Relaxed structures: Si3GeTe4I4

Biaxial strain was applied to Si3GeTe4I4 in the (010) plane. Positive strain is tensile. Indices refer to the conventional cell of the ordered crystal (P1). The atoms and the rest of the lattice relaxed, so that the only stress is the imposed one.

Si3GeTe4I4 (P1), relaxed in rVV10:
12
Lattice="3.2737 -7.0039 -0.0003 -0.0002 -2.2909 -7.6794 8.0172 0.0008 -0.0003" pbc="T T T"
Si 6.807 -2.652 -7.572
I 2.624 -4.006 -7.168
Te 4.856 -6.827 -6.285
Te 6.47 -3.565 -5.189
I 8.731 -6.527 -4.323
Si 4.416 -7.782 -3.947
Si 6.901 -1.454 -3.747
I 2.541 -2.744 -3.36
Te 4.827 -5.691 -2.524
Te 6.465 -2.431 -1.386
I 8.71 -5.387 -0.484
Ge 4.395 -6.698 -0.095

Si3GeTe4I4 (P1), relaxed in HSE06+D3(BJ):
12
Lattice="3.1927 -6.9107 0.033 -0.0013 -2.2245 -7.4578 7.7833 -0.0154 0.0057" pbc="T T T"
Si 6.605 -2.583 -7.35
I 2.535 -3.891 -6.961
Te 4.745 -6.738 -6.076
Te 6.258 -3.485 -5.033
I 8.492 -6.437 -4.167
Si 4.315 -7.681 -3.797
Si 6.681 -1.429 -3.633
I 2.471 -2.699 -3.255
Te 4.727 -5.638 -2.412
Te 6.256 -2.382 -1.335
I 8.473 -5.332 -0.437
Ge 4.29 -6.607 -0.06

Si3GeTe4I4 (P1), -0.75% biaxial strain in the (010) plane, relaxed in r2SCAN+D3(BJ):
12
Lattice="3.2444 -7.0268 0.0797 -0.0208 -2.2185 -7.5575 7.979 0.0162 0.0157" pbc="T T T"
Si 6.775 -2.552 -7.438
I 2.543 -3.887 -7.061
Te 4.804 -6.844 -6.099
Te 6.414 -3.455 -5.102
I 8.703 -6.514 -4.159
Si 4.363 -7.79 -3.802
Si 6.86 -1.397 -3.672
I 2.481 -2.702 -3.304
Te 4.8 -5.749 -2.388
Te 6.423 -2.355 -1.354
I 8.702 -5.412 -0.379
Ge 4.347 -6.719 -0.014

Si3GeTe4I4 (P1), -0.75% biaxial strain in the (010) plane, relaxed in rVV10:
12
Lattice="3.249 -6.951 0.0267 -0.0291 -2.2573 -7.7047 7.9572 0.001 0.0296" pbc="T T T"
Si 6.718 -2.614 -7.568
I 2.585 -3.978 -7.19
Te 4.809 -6.757 -6.272
Te 6.392 -3.534 -5.184
I 8.641 -6.45 -4.279
Si 4.377 -7.716 -3.933
Si 6.828 -1.433 -3.73
I 2.521 -2.734 -3.37
Te 4.79 -5.635 -2.498
Te 6.402 -2.416 -1.368
I 8.631 -5.328 -0.428
Ge 4.369 -6.649 -0.07

Si3GeTe4I4 (P1), -0.75% biaxial strain in the (010) plane, relaxed in HSE06+D3(BJ):
12
Lattice="3.1684 -6.8597 0.0537 -0.025 -2.195 -7.477 7.7252 -0.015 0.0298" pbc="T T T"
Si 6.524 -2.55 -7.345
I 2.502 -3.866 -6.978
Te 4.699 -6.67 -6.064
Te 6.187 -3.459 -5.029
I 8.407 -6.366 -4.133
Si 4.278 -7.618 -3.786
Si 6.613 -1.412 -3.618
I 2.454 -2.688 -3.262
Te 4.691 -5.583 -2.391
Te 6.197 -2.37 -1.322
I 8.396 -5.276 -0.394
Ge 4.264 -6.558 -0.04

Si3GeTe4I4 (P1), -1.5% biaxial strain in the (010) plane, relaxed in r2SCAN+D3(BJ):
12
Lattice="3.2197 -6.9739 0.0968 -0.0403 -2.1894 -7.5763 7.9186 0.0158 0.0351" pbc="T T T"
Si 6.695 -2.52 -7.438
I 2.515 -3.862 -7.08
Te 4.762 -6.774 -6.091
Te 6.344 -3.43 -5.102
I 8.616 -6.442 -4.13
Si 4.328 -7.725 -3.795
Si 6.792 -1.381 -3.662
I 2.467 -2.691 -3.314
Te 4.764 -5.691 -2.372
Te 6.362 -2.345 -1.344
I 8.62 -5.356 -0.34
Ge 4.32 -6.669 0.002

Si3GeTe4I4 (P1), -1.5% biaxial strain in the (010) plane, relaxed in rVV10:
12
Lattice="3.2245 -6.8985 0.053 -0.0577 -2.224 -7.7319 7.897 0.001 0.0587" pbc="T T T"
Si 6.63 -2.577 -7.567
I 2.547 -3.948 -7.212
Te 4.761 -6.688 -6.259
Te 6.315 -3.502 -5.183
I 8.552 -6.376 -4.241
Si 4.338 -7.651 -3.919
Si 6.756 -1.414 -3.715
I 2.501 -2.721 -3.378
Te 4.753 -5.58 -2.473
Te 6.339 -2.401 -1.353
I 8.552 -5.272 -0.377
Ge 4.342 -6.6 -0.044

Si3GeTe4I4 (P1), -1.5% biaxial strain in the (010) plane, relaxed in HSE06+D3(BJ):
12
Lattice="3.1444 -6.8079 0.0715 -0.0489 -2.168 -7.4971 7.6667 -0.015 0.0537" pbc="T T T"
Si 6.442 -2.52 -7.342
I 2.468 -3.843 -6.995
Te 4.653 -6.604 -6.057
Te 6.118 -3.434 -5.025
I 8.321 -6.297 -4.101
Si 4.241 -7.556 -3.779
Si 6.545 -1.397 -3.604
I 2.435 -2.678 -3.27
Te 4.654 -5.528 -2.376
Te 6.139 -2.359 -1.307
I 8.319 -5.221 -0.352
Ge 4.238 -6.509 -0.023

Si3GeTe4I4 (P1), -2.25% biaxial strain in the (010) plane, relaxed in r2SCAN+D3(BJ):
12
Lattice="3.1952 -6.921 0.1151 -0.0614 -2.1608 -7.5958 7.8584 0.0155 0.0569" pbc="T T T"
Si 6.614 -2.491 -7.436
I 2.486 -3.836 -7.098
Te 4.717 -6.703 -6.082
Te 6.275 -3.406 -5.1
I 8.528 -6.373 -4.101
Si 4.293 -7.658 -3.786
Si 6.724 -1.366 -3.65
I 2.454 -2.677 -3.322
Te 4.726 -5.632 -2.353
Te 6.304 -2.336 -1.333
I 8.539 -5.302 -0.302
Ge 4.294 -6.617 0.02

Si3GeTe4I4 (P1), -2.25% biaxial strain in the (010) plane, relaxed in rVV10:
12
Lattice="3.2002 -6.846 0.0777 -0.0855 -2.193 -7.7598 7.8371 0.001 0.0879" pbc="T T T"
Si 6.543 -2.542 -7.567
I 2.508 -3.92 -7.233
Te 4.712 -6.62 -6.25
Te 6.241 -3.473 -5.181
I 8.463 -6.304 -4.205
Si 4.299 -7.587 -3.909
Si 6.684 -1.396 -3.7
I 2.481 -2.708 -3.385
Te 4.714 -5.525 -2.451
Te 6.279 -2.387 -1.337
I 8.473 -5.217 -0.328
Ge 4.315 -6.55 -0.021

Si3GeTe4I4 (P1), -2.25% biaxial strain in the (010) plane, relaxed in HSE06+D3(BJ):
12
Lattice="3.1206 -6.7562 0.0875 -0.0705 -2.1432 -7.5173 7.6085 -0.015 0.0761" pbc="T T T"
Si 6.363 -2.494 -7.339
I 2.437 -3.82 -7.008
Te 4.607 -6.539 -6.052
Te 6.051 -3.412 -5.022
I 8.237 -6.23 -4.079
Si 4.205 -7.493 -3.773
Si 6.478 -1.382 -3.592
I 2.419 -2.665 -3.273
Te 4.615 -5.474 -2.36
Te 6.083 -2.349 -1.295
I 8.243 -5.169 -0.32
Ge 4.211 -6.459 -0.008

Si3GeTe4I4 (P1), -2.25% biaxial strain in the (010) plane, other dimensions held, relaxed in r2SCAN+D3(BJ):
12
Lattice="3.1954 -6.9204 0.0589 0.0001 -2.1971 -7.5392 7.8585 0.0162 -0.0051" pbc="T T T"
Si 6.676 -2.524 -7.441
I 2.548 -3.872 -7.043
Te 4.769 -6.729 -6.103
Te 6.315 -3.433 -5.113
I 8.559 -6.391 -4.191
Si 4.324 -7.677 -3.813
Si 6.755 -1.382 -3.684
I 2.484 -2.696 -3.296
Te 4.751 -5.642 -2.4
Te 6.312 -2.343 -1.374
I 8.539 -5.3 -0.42
Ge 4.293 -6.618 -0.035

Si3GeTe4I4 (P1), -2.25% biaxial strain in the (010) plane, other dimensions held, relaxed in rVV10:
12
Lattice="3.1999 -6.846 -0.0004 -0.0003 -2.2394 -7.6795 7.8369 0.001 -0.0003" pbc="T T T"
Si 6.627 -2.583 -7.574
I 2.596 -3.97 -7.164
Te 4.79 -6.66 -6.276
Te 6.29 -3.503 -5.2
I 8.504 -6.325 -4.325
Si 4.341 -7.614 -3.945
Si 6.726 -1.414 -3.748
I 2.521 -2.736 -3.355
Te 4.751 -5.541 -2.513
Te 6.285 -2.394 -1.397
I 8.474 -5.211 -0.488
Ge 4.314 -6.557 -0.096

Si3GeTe4I4 (P1), -2.25% biaxial strain in the (010) plane, other dimensions held, relaxed in HSE06+D3(BJ):
12
Lattice="3.1206 -6.7559 0.0322 -0.0014 -2.1739 -7.4587 7.6084 -0.0146 0.0054" pbc="T T T"
Si 6.432 -2.52 -7.351
I 2.508 -3.854 -6.96
Te 4.668 -6.563 -6.07
Te 6.093 -3.432 -5.042
I 8.271 -6.242 -4.168
Si 4.24 -7.512 -3.799
Si 6.513 -1.394 -3.632
I 2.452 -2.686 -3.254
Te 4.645 -5.484 -2.405
Te 6.089 -2.354 -1.344
I 8.244 -5.163 -0.438
Ge 4.211 -6.462 -0.063
